Relaxed structures: FeSi

The crystal structure of FeSi was changed from P213 to wurtzite, NiAs type or zinc blende. The composition was held, and the atoms and the lattice relaxed within each structure's symmetry.

FeSi (P63/mmc), started as wurtzite, spin-polarized, unstable to distortion according to a learned potential, relaxed in PBE (GPAW):
{"group": "P6_3/mmc", "cell": {"a": 3.995, "c": 4.565}, "sites": [["Fe", "2d", "1/3", "2/3", 0.75], ["Si", "2c", "1/3", "2/3", 0.25]]}

FeSi (P63/mmc), started as NiAs type, spin-polarized, relaxed in PBE (GPAW):
{"group": "P6_3/mmc", "cell": {"a": 2.755, "c": 7.035}, "sites": [["Fe", "2a", 0, 0, 0], ["Si", "2c", "1/3", "2/3", 0.25]]}

FeSi (F-43m), spin-polarized, unstable to distortion according to a learned potential, relaxed in PBE (GPAW):
{"group": "F-43m", "cell": {"a": 5.2}, "sites": [["Fe", "4a", 0, 0, 0], ["Si", "4d", 0.25, 0.25, 0.75]]}
